Ti2AuAgAl2 (P-6m2)

Ti2AuAgAl2 was derived from Ti2PtAgAl2 (P-6m2) by replacing Pt by Au.

PBEsol: plane-wave DFT (our DFT code), gave the structure
PET-OMAD-S: machine-learned potential, relaxed for itself

Computing times, on virtual CPUs of a shared AMD EPYC server
Method | k-points | One run
PBEsol (our DFT code) | 10×10×7 | 26 s on 1 CPU
r2SCAN (our DFT code) | 10×10×7 | 46 s on 1 CPU
SCAN+rVV10 (VASP) | 10×10×7 | not given
HSE06 (our DFT code) | 8×8×6 | 49 s on 4 CPUs
PET-OMAD-S | n/a | under 1 s on 1 CPU
PBEsol+DMFT (w2dynamics) | 14×14×10 | not given
One run is the wall time to compute the 6-atom cell from scratch, at fixed geometry with those k-points, plus any analysis of its bands, orbitals and charges, which differs between methods. DMFT's k-points and times are for primitive cells, which can have fewer atoms, and one run covers its bands and all the iterations of its loop.

The plasma energy is the unscreened one, from the bands' slopes on the Fermi surface, which was sampled on a fine grid of its own, and not on the k-mesh. It is not the plasmon's energy, which is shifted by transitions between bands. Among metals that have been measured, Drude fits to optical data mostly come within 10% of such values for simple and noble metals. They are up to about 40% lower for transition metals and their compounds, and lower still for strongly correlated ones. The mean over directions is a root mean square, and can be far from the value in any one direction: here the values in the basal plane and along c differ by a factor of up to 2.4. Spin-orbit coupling can matter with Au: in tests on metals with 5d elements, it lowered the plasma energy by 5% typically and 17% at most. The resistivity is only the part that phonons cause in a perfect, ordered crystal, by the Boltzmann equation with harmonic phonons and no thermal expansion. In tests, half of 74 compounds measured 1.1 to 2 times r2SCAN's value, or 1.2 to 2.1 times PBEsol's, in part from their defects. A quarter measured more, carbides often several times as much, and a few about a third less than was computed. Spin-orbit coupling is left out, and can matter with Au: in tests with Ta, W, Re, Ir and Pt, leaving it out put the resistivity 4 to 36% low. With a mean free path under about 3 nm a real metal's resistivity begins to saturate. That is left out, and may be why PBEsol puts titanium's and vanadium's about 25% high. The mean over directions is the inverse of the mean conductivity, and is near a polycrystal's value.

Property | PBEsol | PET-OMAD-S
Formation energy (eV/atom) | −0.372 | −0.363
Volume per atom (Å³) | 16.04 | 16.00
Resistivity from phonons at 300 K (mean over directions), in μΩ cm | 44.1 | n/a
Drude plasma energy (mean over directions), in eV | 3.86 | n/a

It has no band gap in PBEsol, and the states at the Fermi level are mainly Ti d. It has none in HSE06 either. The force field EAM disagrees on the volume per atom, giving 17.94 Å³. SCAN+rVV10 in the program VASP disagrees on the formation energy, giving −0.514 eV/atom. Dynamical mean-field theory (PBEsol+DMFT in w2dynamics; U = 3.7 eV and J = 0.57 eV on Ti d) describes the paramagnet at 600 K. Such results depend on U and J. The paramagnet is a Fermi liquid. It has a mass enhancement of 1.3 and no large unscreened d moment.

At 0 K, PBEsol finds no imaginary vibration in a supercell of 192 atoms, though r2SCAN in our DFT code finds an imaginary vibration in a supercell of 192 atoms, which may only come from too few k-points.

Hexagonal, P-6m2 (No. 187), with a = 4.423 Å, c = 5.681 Å
Al 1d (1/3, 2/3, 1/2), 1e (2/3, 1/3, 0)
Ti 2g (0, 0, 0.252)
Ag 1f (2/3, 1/3, 1/2)
Au 1c (1/3, 2/3, 0)